Relaxed structures: NbCr2

Biaxial strain was applied to NbCr2 in the (001) plane. Positive strain is tensile. The atoms and the rest of the lattice relaxed, so that the only stress is the imposed one.

NbCr2 (Fd-3m), -1.2% biaxial strain in the (001) plane, relaxed in PBEsol (Quantum ESPRESSO):
{"group": "I4_1/amd", "origin": 2, "cell": {"a": 4.798, "c": 6.97}, "sites": [["Cr", "8c", 0, 0, 0], ["Nb", "4b", 0, 0.25, 0.375]]}

NbCr2 (Fd-3m), +1.2% biaxial strain in the (001) plane, relaxed in PBEsol (Quantum ESPRESSO):
{"group": "I4_1/amd", "origin": 2, "cell": {"a": 4.915, "c": 6.76}, "sites": [["Cr", "8c", 0, 0, 0], ["Nb", "4b", 0, 0.25, 0.375]]}

NbCr2 (Fd-3m), +2.4% biaxial strain in the (001) plane, relaxed in PBEsol (Quantum ESPRESSO):
{"group": "I4_1/amd", "origin": 2, "cell": {"a": 4.973, "c": 6.646}, "sites": [["Cr", "8c", 0, 0, 0], ["Nb", "4b", 0, 0.25, 0.375]]}

NbCr2 (Fd-3m), +2.4% biaxial strain in the (001) plane, other dimensions held, relaxed in PBEsol (Quantum ESPRESSO):
{"group": "I4_1/amd", "origin": 2, "cell": {"a": 4.973, "c": 6.868}, "sites": [["Cr", "8c", 0, 0, 0], ["Nb", "4b", 0, 0.25, 0.375]]}
